Relaxed structures: CuSn2Sb3

In CuSn2Sb3, every Cu atom was replaced by In or Au. Each began in the structure of CuSn2Sb3, and the atoms and the lattice relaxed within its symmetry.

InSn2Sb3 (Cmcm), relaxed in PBEsol (VASP):
{"group": "Cmcm", "cell": {"a": 6.066, "b": 18.312, "c": 6.044}, "sites": [["In", "4c", 0, 0.4153, 0.25], ["Sb", "4c", 0, 0.0841, 0.75], ["Sb", "4c", 0, 0.2472, 0.25], ["Sb", "4c", 0, 0.4184, 0.75], ["Sn", "4c", 0, 0.0812, 0.25], ["Sn", "4c", 0, 0.2529, 0.75]]}

AuSn2Sb3 (Cc), relaxed in PBEsol (VASP):
{"group": "Cc", "cell": {"a": 7.875, "b": 13.687, "c": 7.872, "beta": 109.62}, "sites": [["Au", "4a", 0, 0.0849, 0.0005], ["Sb", "4a", 0.361, 0.083, 0.1287], ["Sb", "4a", 0.3915, 0.2557, 0.6261], ["Sb", "4a", 0.4048, 0.4285, 0.1462], ["Sn", "4a", 0.0053, 0.2473, 0.5134], ["Sn", "4a", 0.0236, 0.4196, 0.0144]]}
